Relaxed structures: LaIr2Al3

One point defect at a time was put into LaIr2Al3: Al-on-Ir antisite; La-on-Ir antisite; Al interstitial. The perfect cell has 24 atoms. Its lattice was held, and the atoms relaxed.

A neutral Al-on-Ir antisite in LaIr2Al3 (Cmcm), 24-atom cell, relaxed in r2SCAN:
24
Lattice="0 7.9025 0 -5.0028 -3.9513 5.6031 5.0028 -3.9513 5.6031" pbc="T T T"
La -0.008 1.181 1.393
Al -0.038 4.309 1.423
Ir 2.06 3.948 2.821
Ir -2.057 3.947 2.96
Al -3.192 -2.1 4.118
Al 3.127 -2.193 4.197
La 0.005 -1.217 4.224
Al -1.823 1.646 4.159
Al 1.929 1.731 4.173
Al 0.059 3.481 4.186
Al -2.146 -3.951 5.603
Ir 2.066 -3.951 5.603
Ir -2.966 0 5.603
Ir 2.926 0 5.603
Al 0.059 -3.481 7.021
Al 1.929 -1.731 7.033
Al -1.823 -1.646 7.048
La 0.005 1.217 6.983
Al 3.127 2.193 7.009
Al -3.192 2.1 7.089
Ir -2.057 -3.947 8.247
Ir 2.06 -3.948 8.386
Al -0.038 -4.309 9.783
La -0.008 -1.181 9.813

A neutral Al-on-Ir antisite in LaIr2Al3 (Cmcm), 24-atom cell, relaxed in PBEsol:
24
Lattice="0 7.9395 0 -4.9111 -3.9697 5.5796 4.9111 -3.9697 5.5796" pbc="T T T"
La -0.018 1.161 1.392
Al -0.034 4.25 1.418
Ir 2.066 3.97 2.811
Ir -2.054 3.963 2.942
Al -3.179 -2.106 4.099
Al -1.75 1.669 4.139
Al 3.116 -2.189 4.178
La 0.002 -1.204 4.207
Al 1.85 1.745 4.154
Al 0.058 3.571 4.184
Al -2.164 -3.97 5.58
Ir 2.087 -3.97 5.58
Ir -2.868 0 5.58
Ir 2.833 0 5.58
Al 0.058 -3.571 6.975
Al -1.75 -1.669 7.02
Al 1.85 -1.745 7.005
La 0.002 1.204 6.952
Al 3.116 2.189 6.981
Al -3.179 2.106 7.06
Ir -2.054 -3.963 8.217
Ir 2.066 -3.97 8.349
Al -0.034 -4.25 9.741
La -0.018 -1.161 9.768

A neutral La-on-Ir antisite in LaIr2Al3 (Cmcm), 24-atom cell, relaxed in r2SCAN:
24
Lattice="0 7.9025 0 -5.0028 -3.9513 5.6031 5.0028 -3.9513 5.6031" pbc="T T T"
Al 0.06 4.441 1.394
La -0.182 1.375 1.508
Ir -2.017 3.967 2.809
Ir 2.064 3.78 2.884
Al -2.812 -1.875 3.814
La 0.171 -1.177 4.168
Al -1.711 1.615 4.189
Al -0.056 3.569 4.227
Al 3.185 -2.285 4.282
Al 1.779 1.675 4.26
La -3.032 -3.951 5.603
Ir 1.951 -3.951 5.603
Ir -2.891 0 5.603
Ir 3.013 0 5.603
Al 1.779 -1.675 6.946
Al 3.185 2.285 6.925
Al -0.056 -3.569 6.979
Al -1.711 -1.615 7.017
La 0.171 1.177 7.038
Al -2.812 1.875 7.393
Ir 2.064 -3.78 8.322
Ir -2.017 -3.967 8.397
La -0.182 -1.375 9.698
Al 0.06 -4.441 9.812

A neutral La-on-Ir antisite in LaIr2Al3 (Cmcm), 24-atom cell, relaxed in PBEsol:
24
Lattice="0 7.9395 0 -4.9111 -3.9697 5.5796 4.9111 -3.9697 5.5796" pbc="T T T"
Al 0.055 4.406 1.393
La -0.183 1.374 1.492
Ir -2.023 3.974 2.787
Ir 2.071 3.792 2.868
Al -2.778 -1.889 3.807
La 0.169 -1.152 4.137
Al -1.627 1.644 4.197
Al 1.684 1.697 4.246
Al -0.064 3.671 4.212
Al 3.159 -2.29 4.256
La -2.987 -3.97 5.58
Ir 1.955 -3.97 5.58
Ir -2.807 0 5.58
Ir 2.914 0 5.58
Al -0.064 -3.671 6.947
Al 1.684 -1.697 6.913
Al 3.159 2.29 6.903
Al -1.627 -1.644 6.962
La 0.169 1.152 7.022
Al -2.778 1.889 7.352
Ir 2.071 -3.792 8.292
Ir -2.023 -3.974 8.373
La -0.183 -1.374 9.667
Al 0.055 -4.406 9.767

A neutral Al interstitial in LaIr2Al3 (Cmcm), 24-atom cell, relaxed in r2SCAN:
25
Lattice="0 7.9025 0 -5.0028 -3.9513 5.6031 5.0028 -3.9513 5.6031" pbc="T T T"
La -0.155 1.103 1.26
Al -0.08 4.305 1.351
Ir -2.043 3.8 2.812
Ir 2.004 3.977 2.764
Al -3.272 -2.293 4.202
Al 2.952 -2.183 4.202
La -0.309 -1.79 4.202
Al 0.81 0.7 4.202
Al -1.761 1.489 4.202
Al 2.688 2.14 4.202
Al 0.076 3.226 4.202
Ir 2.004 -3.926 5.641
Ir -3.058 -0.088 5.596
Ir 2.798 0.015 5.588
Ir -2.043 3.8 5.593
Al -1.996 -1.828 6.986
Al 1.785 -1.783 6.953
Al 3.007 2.124 7.022
Al -0.08 -3.598 7.054
La -0.155 1.103 7.144
Al -3.218 2.168 7.055
Ir 1.945 -4.04 8.411
Ir -2.205 -3.936 8.42
Al -0.122 -4.4 9.805
La 0.428 -1.242 9.805

A neutral Al interstitial in LaIr2Al3 (Cmcm), 24-atom cell, relaxed in PBEsol:
25
Lattice="0 7.9395 0 -4.9111 -3.9697 5.5796 4.9111 -3.9697 5.5796" pbc="T T T"
La -0.14 1.111 1.276
Al -0.067 4.26 1.355
Ir -2.035 3.829 2.804
Ir 2.02 4.007 2.755
Al -3.253 -2.287 4.185
Al 2.966 -2.183 4.185
La -0.292 -1.857 4.185
Al 0.719 0.657 4.185
Al -1.773 1.551 4.185
Al 2.591 2.115 4.185
Al 0.092 3.224 4.185
Ir 2.02 -3.933 5.615
Ir -2.957 -0.09 5.575
Ir 2.72 0.01 5.57
Ir -2.035 3.829 5.566
Al 1.707 -1.791 6.933
Al -0.067 -3.679 7.014
Al -1.904 -1.83 6.973
Al 3.007 2.139 6.976
Al -3.204 2.179 7.016
La -0.14 1.111 7.093
Ir 1.954 -4.059 8.374
Ir -2.191 -3.959 8.379
Al -0.109 -4.331 9.764
La 0.371 -1.184 9.764
